ZrGa2Si (P4/mmm)

ZrGa2Si was derived from ZrGa2Al (P4/mmm) by replacing Al by Si.

Method
Structure relaxed by PBEsol in our DFT code. Relaxed separately: the hybrid HSE06 (our DFT code).

Computing times, on virtual CPUs of a shared AMD EPYC server
Method | k-points | One run
PBEsol (our DFT code) | 8×8×9 | 18 s on 1 CPU
r2SCAN (our DFT code) | 8×8×9 | 23 s on 1 CPU
MS-B86bl (VASP) | 8×8×9 | not given
HSE06 (our DFT code) | 7×7×7 | 32 s on 2 CPUs
One run is the wall time to compute the 4-atom cell from scratch, at fixed geometry with those k-points, plus any analysis of its bands, orbitals and charges, which differs between methods.

A machine-learned potential finds that this structure, once disturbed, distorts and gains at least 35 meV per atom. The plasma energy is the unscreened one, from the bands' slopes on the Fermi surface, which was sampled on a fine grid of its own, and not on the k-mesh. It is not the plasmon's energy, which is shifted by transitions between bands. Among metals that have been measured, Drude fits to optical data mostly come within 10% of such values for simple and noble metals. They are up to about 40% lower for transition metals and their compounds, and lower still for strongly correlated ones. The mean over directions is a root mean square. The product ρλ of resistivity and mean free path follows from the Fermi surface alone, which was sampled on a fine grid of its own, and not on the k-mesh. It assumes one mean free path λ for all electrons, and gives neither ρ nor λ by itself. The smaller it is, the less resistivity a thin film's or wire's surfaces add. As a guide to real films it is rough: among metals that have been measured, fits to resistivity against thickness match it for some, and are larger for most, at times tenfold. The mean over directions is a harmonic one. HSE06 tends to make a metal's bands too wide and its moments too large, so a GGA is often nearer to measurement.

Structure
data_ZrGa2Si
_symmetry_space_group_name_H-M 'P4/mmm'
_symmetry_Int_Tables_number 123
_cell_length_a 3.868
_cell_length_b 3.868
_cell_length_c 4.397
_cell_angle_alpha 90
_cell_angle_beta 90
_cell_angle_gamma 90
loop_
_atom_site_label
_atom_site_fract_x
_atom_site_fract_y
_atom_site_fract_z
Si1 0.5 0.5 0
Ga1 0 0.5 0.5
Zr1 0 0 0

Properties
Method | Formation energy (eV/atom) | Volume per atom (Å³) | Drude plasma energy (mean over directions), in eV | Resistivity times mean free path, ρλ (mean over directions), in 10⁻¹⁶ Ω m²
PBEsol | −0.409 | 16.45 | 6.57 | 9.18
HSE06 | −0.366 | 16.71 | n/a | n/a

It has no band gap in PBEsol, and the states at the Fermi level are mainly Zr d and Ga p. It has none in HSE06 either.

Stability
At 0 K, PBEsol finds it unstable, with imaginary vibration at the zone centre (down to 133i cm⁻¹).